Trigonal Ta3WC2 from first principles

The starting structure is that of Ta2C (P-3m1), with 1/4 of the Ta replaced by W in one ordered arrangement.

How was it computed?
PBEsol: plane-wave DFT, gave the structure
PET-MAD-S 1.6: machine-learned potential, relaxed for itself

Computing times, on virtual CPUs of a shared Intel Xeon (Granite Rapids) server
Method | k-points | One run
PBEsol | 15×15×4 | 71 s on 1 CPU
r2SCAN | 15×15×4 | 2.7 min on 1 CPU
PET-MAD-S 1.6 | n/a | under 1 s on 1 CPU
One run is the wall time to compute the 6-atom cell from scratch, at fixed geometry with those k-points, plus any analysis of its bands, orbitals and charges, which differs between methods.

The formation energy's elemental references include diamond-cubic C. The plasma energy is the unscreened one, from the bands' slopes on the Fermi surface, which was sampled on a fine grid of its own, and not on the k-mesh. It is not the plasmon's energy, which is shifted by transitions between bands. Among metals that have been measured, Drude fits to optical data mostly come within 10% of such values for simple and noble metals. They are up to about 40% lower for transition metals and their compounds, and lower still for strongly correlated ones. The mean over directions is a root mean square. Spin-orbit coupling can matter with Ta and W: in tests on metals with 5d elements, it lowered the plasma energy by 5% typically and 17% at most. The resistivity is only the part that phonons cause in a perfect, ordered crystal, by the Boltzmann equation with harmonic phonons and no thermal expansion. In tests, half of 39 compounds measured 1.2 to 2 times PBEsol's, in part from their defects. A third measured more, carbides often several times as much, and a few somewhat less. Spin-orbit coupling is left out, and can matter with Ta or W: in tests with Ta, W, Re, Ir and Pt, leaving it out put the resistivity 4 to 36% low. The mean over directions is the inverse of the mean conductivity, and is near a polycrystal's value.

Where are the atoms?
data_Ta3WC2
_symmetry_space_group_name_H-M 'P3m1'
_symmetry_Int_Tables_number 156
_cell_length_a 3.084
_cell_length_b 3.084
_cell_length_c 9.662
_cell_angle_alpha 90
_cell_angle_beta 90
_cell_angle_gamma 120
loop_
_atom_site_label
_atom_site_fract_x
_atom_site_fract_y
_atom_site_fract_z
C1 0 0 0.9968
C2 0 0 0.5059
Ta1 0.3333 0.6667 0.1255
Ta2 0.6667 0.3333 0.3779
Ta3 0.6667 0.3333 0.8683
W1 0.3333 0.6667 0.6256

What is known of its stability?
At 0 K, PBEsol finds no imaginary vibration in a supercell of 108 atoms.

What does the calculation predict?
Property | Method and value
Formation energy (eV/atom) | PBEsol gives −0.532, PET-MAD-S 1.6 gives −0.556
Volume per atom (Å³) | PBEsol gives 13.26, PET-MAD-S 1.6 gives 13.44
Resistivity from phonons at 300 K (mean over directions), in μΩ cm | PBEsol gives 15.6
Drude plasma energy (mean over directions), in eV | PBEsol gives 4.61

It has no band gap in PBEsol, and the states at the Fermi level are mainly Ta d and W d.